Computed properties of Co5Ni2Cu (P3m1)

Co5Ni2Cu was modelled from Co5Ag2Cu (P3m1; itself made from Co by substitution) by replacing Ag by Ni.

How was it computed?
The geometry is from PBEsol (GPAW, 650 eV cutoff) under symmetry constraints. Single-point runs followed with r2SCAN (VASP). Values from the machine-learned potential PET-OMat-S follow a separate relaxation.

Computing times, on virtual CPUs of a shared server
Method | k-points | One run
PBEsol (GPAW) | 17×17×2 | 5.4 min on 8 CPUs
r2SCAN (VASP) | 17×17×2 | not given
PET-OMat-S | n/a | under 1 s on 1 CPU
One run is the wall time to compute the 8-atom cell from scratch, at fixed geometry with those k-points, plus any analysis of its bands, orbitals and charges, which differs between methods.

The density of states is a broadened average over interpolated bands, and can be 20% or more from the value at the Fermi level itself. The spins were started parallel, and another order may lie lower.

Where are the atoms?
data_Co5Ni2Cu
_symmetry_space_group_name_H-M 'P3m1'
_symmetry_Int_Tables_number 156
_cell_length_a 2.465
_cell_length_b 2.465
_cell_length_c 16.093
_cell_angle_alpha 90
_cell_angle_beta 90
_cell_angle_gamma 120
loop_
_atom_site_label
_atom_site_fract_x
_atom_site_fract_y
_atom_site_fract_z
Co1 0.3333 0.6667 0.0647
Co2 0.3333 0.6667 0.3133
Co3 0.6667 0.3333 0.4356
Co4 0.3333 0.6667 0.5612
Co5 0.6667 0.3333 0.6822
Cu1 0.3333 0.6667 0.8125
Ni1 0.6667 0.3333 0.1888
Ni2 0.6667 0.3333 0.9417

What does the calculation predict?
Property | PBEsol | PET-OMat-S | r2SCAN
Formation energy (eV/atom) | 0.020 | 0.021 | n/a
Spin moment per atom (μB) | 1.17 | n/a | 1.26
Volume per atom (Å³) | 10.59 | 10.92 | n/a
Bulk modulus (GPa) | n/a | 172 | n/a
Density of states at E_F (states/eV per atom) | 0.94 | n/a | 0.76

It has no band gap in PBEsol, and the states at the Fermi level are mainly Co d and Ni d.

What is known of its stability?
At 0 K, PET-OMat-S finds no imaginary vibration at the zone centre.